Relaxed structures: Hf5MnFe4

Films of Hf5MnFe4 were cut with (110) or (101) faces. Each has the bulk's composition, and bare surfaces. Indices refer to the conventional cell of the ordered crystal (P4/mmm). On the cubic axes of the simpler crystal in which Mn and Fe aren't told apart, (110) is of the type {110} and (101) is of the type {510}. The in-plane lattice was held at the bulk's, and all atoms relaxed.

Hf5MnFe4 (P4/mmm), spin-polarized, relaxed in PBEsol:
{"group": "P4/mmm", "cell": {"a": 3.101, "c": 15.53}, "sites": [["Fe", "2h", 0.5, 0.5, 0.0992], ["Fe", "2h", 0.5, 0.5, 0.2973], ["Hf", "1a", 0, 0, 0], ["Hf", "2g", 0, 0, 0.2001], ["Hf", "2g", 0, 0, 0.4001], ["Mn", "1d", 0.5, 0.5, 0.5]]}

The (110) surface of Hf5MnFe4 (P4/mmm), 8.8 Å film, spin-polarized, relaxed in PBEsol:
40
Lattice="15.5302 0 0 0 4.3856 0 0 0 19.5785" pbc="T T F"
Hf 0 2.193 6.472
Hf 3.066 2.193 6.469
Hf 6.127 2.193 6.452
Hf 9.404 2.193 6.452
Hf 12.464 2.193 6.469
Mn 7.765 0 6.626
Fe 1.548 0 6.669
Fe 4.658 0 6.67
Fe 10.872 0 6.67
Fe 13.983 0 6.669
Fe 4.637 2.193 8.644
Mn 7.765 2.193 8.581
Fe 10.893 2.193 8.644
Hf 0 0 8.693
Hf 3.087 0 8.694
Hf 6.178 0 8.713
Hf 9.353 0 8.713
Hf 12.443 0 8.694
Fe 1.548 2.193 8.654
Fe 13.982 2.193 8.654
Fe 1.548 0 10.924
Fe 4.637 0 10.935
Fe 10.893 0 10.935
Fe 13.982 0 10.924
Hf 0 2.193 10.885
Hf 3.087 2.193 10.885
Hf 6.178 2.193 10.865
Hf 9.353 2.193 10.865
Hf 12.443 2.193 10.885
Mn 7.765 0 10.997
Fe 1.548 2.193 12.909
Fe 4.658 2.193 12.908
Fe 10.872 2.193 12.908
Fe 13.983 2.193 12.909
Mn 7.765 2.193 12.952
Hf 0 0 13.107
Hf 3.066 0 13.11
Hf 6.127 0 13.126
Hf 9.404 0 13.126
Hf 12.464 0 13.11

The (101) surface of Hf5MnFe4 (P4/mmm), 12.2 Å film, spin-polarized, relaxed in PBEsol:
40
Lattice="15.8367 0 0 0 3.1011 0 0 0 24.5607" pbc="T T F"
Hf 8.995 0 6.564
Fe 1.504 1.551 6.6
Fe 4.162 1.551 7.022
Hf 12.131 0 7.205
Hf 15.344 0 7.652
Mn 7.444 1.551 7.743
Fe 10.409 1.551 8.274
Hf 2.491 0 8.385
Hf 5.538 0 8.828
Fe 13.402 1.551 8.829
Fe 0.565 1.551 9.506
Hf 8.546 0 9.607
Hf 11.589 0 10.173
Fe 3.646 1.551 10.168
Hf 14.621 0 10.734
Mn 6.713 1.551 10.731
Hf 1.831 0 11.377
Fe 9.809 1.551 11.39
Hf 4.903 0 11.927
Fe 12.824 1.551 11.98
Hf 7.898 0 12.634
Fe 15.814 1.551 12.581
Hf 10.97 0 13.184
Fe 2.992 1.551 13.17
Hf 14.016 0 13.827
Mn 6.088 1.551 13.83
Hf 1.211 0 14.388
Fe 9.154 1.551 14.392
Hf 4.255 0 14.953
Fe 12.236 1.551 15.055
Hf 7.263 0 15.733
Fe 15.236 1.551 15.732
Hf 10.31 0 16.176
Fe 2.391 1.551 16.287
Mn 5.356 1.551 16.818
Hf 13.294 0 16.909
Hf 0.67 0 17.356
Fe 8.638 1.551 17.539
Hf 3.806 0 17.996
Fe 11.297 1.551 17.961
